Relaxed structures: MgV2O6

One point defect at a time was put into MgV2O6: Mg vacancy; Ne interstitial. The perfect cell has 54 atoms. Its lattice was held, and the atoms relaxed.

A neutral Mg vacancy in MgV2O6 (C2/m), 54-atom cell, spin-polarized, relaxed in r2SCAN:
{"group": "C2/m", "cell": {"a": 15.914, "b": 10.341, "c": 9.754, "beta": 119.24}, "sites": [["Mg", "2d", 0, 0.5, 0.5], ["Mg", "4g", 0, 0.3427, 0], ["Mg", "4h", 0, 0.1733, 0.5], ["O", "4i", 0.0578, 0, 0.4393], ["O", "4i", 0.0613, 0.5, 0.937], ["O", "4i", 0.1072, 0, 0.2184], ["O", "4i", 0.1141, 0.5, 0.7149], ["O", "4i", 0.1809, 0, 0.9803], ["O", "4i", 0.1984, 0.5, 0.492], ["O", "8j", 0.0586, 0.3336, 0.437], ["O", "8j", 0.0591, 0.2022, 0.9277], ["O", "8j", 0.1144, 0.159, 0.7161], ["O", "8j", 0.1188, 0.3446, 0.2247], ["O", "8j", 0.1948, 0.1667, 0.473], ["O", "8j", 0.2023, 0.3387, 0.9707], ["V", "4i", 0.1554, 0, 0.4048], ["V", "4i", 0.1556, 0.5, 0.9039], ["V", "8j", 0.1521, 0.1667, 0.9059], ["V", "8j", 0.1554, 0.3355, 0.411]]}

A neutral Mg vacancy in MgV2O6 (C2/m), 54-atom cell, spin-polarized, relaxed in PBEsol:
{"group": "C2/m", "cell": {"a": 15.933, "b": 10.393, "c": 9.887, "beta": 119.69}, "sites": [["Mg", "2d", 0, 0.5, 0.5], ["Mg", "4g", 0, 0.3429, 0], ["Mg", "4h", 0, 0.1678, 0.5], ["O", "4i", 0.0603, 0, 0.4449], ["O", "4i", 0.0668, 0.5, 0.9488], ["O", "4i", 0.1065, 0, 0.2217], ["O", "4i", 0.1095, 0.5, 0.7185], ["O", "4i", 0.1865, 0, 0.9818], ["O", "4i", 0.1985, 0.5, 0.489], ["O", "8j", 0.0621, 0.3327, 0.4475], ["O", "8j", 0.0628, 0.2003, 0.9385], ["O", "8j", 0.1102, 0.1597, 0.7203], ["O", "8j", 0.113, 0.3437, 0.2272], ["O", "8j", 0.1958, 0.1671, 0.4721], ["O", "8j", 0.202, 0.3369, 0.9677], ["V", "4i", 0.1544, 0, 0.4064], ["V", "4i", 0.1577, 0.5, 0.9073], ["V", "8j", 0.1531, 0.1664, 0.9095], ["V", "8j", 0.156, 0.3351, 0.4141]]}

A neutral Ne interstitial in MgV2O6 (C2/m), 54-atom cell, relaxed in r2SCAN:
{"group": "C2/m", "cell": {"a": 15.914, "b": 10.341, "c": 9.754, "beta": 119.24}, "sites": [["Mg", "4i", 0.2483, 0.5, 0.2498], ["Mg", "8j", 0.2488, 0.1665, 0.2496], ["Ne", "2a", 0, 0, 0], ["O", "4i", 0.0531, 0.5, 0.2723], ["O", "4i", 0.055, 0, 0.7703], ["O", "4i", 0.1354, 0.5, 0.0281], ["O", "4i", 0.1367, 0, 0.5305], ["O", "4i", 0.1882, 0, 0.3074], ["O", "4i", 0.1919, 0.5, 0.8109], ["O", "8j", 0.0526, 0.1669, 0.2744], ["O", "8j", 0.0546, 0.3338, 0.7689], ["O", "8j", 0.1362, 0.3346, 0.5309], ["O", "8j", 0.1377, 0.1693, 0.0267], ["O", "8j", 0.1889, 0.3327, 0.3093], ["O", "8j", 0.1911, 0.1664, 0.8066], ["V", "4i", 0.0944, 0, 0.3416], ["V", "4i", 0.0963, 0.5, 0.8399], ["V", "8j", 0.0947, 0.3336, 0.3421], ["V", "8j", 0.0966, 0.1673, 0.838]]}

A neutral Ne interstitial in MgV2O6 (C2/m), 54-atom cell, relaxed in PBEsol:
{"group": "C2/m", "cell": {"a": 15.933, "b": 10.393, "c": 9.887, "beta": 119.69}, "sites": [["Mg", "4i", 0.2478, 0.5, 0.2492], ["Mg", "8j", 0.2483, 0.1664, 0.2492], ["Ne", "2a", 0, 0, 0], ["O", "4i", 0.0522, 0.5, 0.2757], ["O", "4i", 0.0545, 0, 0.7709], ["O", "4i", 0.1395, 0.5, 0.0252], ["O", "4i", 0.1411, 0, 0.529], ["O", "4i", 0.1849, 0, 0.3], ["O", "4i", 0.1885, 0.5, 0.8018], ["O", "8j", 0.0519, 0.1666, 0.2778], ["O", "8j", 0.054, 0.3336, 0.7715], ["O", "8j", 0.1407, 0.3344, 0.5286], ["O", "8j", 0.1416, 0.1679, 0.0238], ["O", "8j", 0.1847, 0.3326, 0.2996], ["O", "8j", 0.1882, 0.1668, 0.7985], ["V", "4i", 0.0942, 0, 0.3407], ["V", "4i", 0.0959, 0.5, 0.8374], ["V", "8j", 0.0941, 0.3335, 0.3402], ["V", "8j", 0.0963, 0.1669, 0.8357]]}
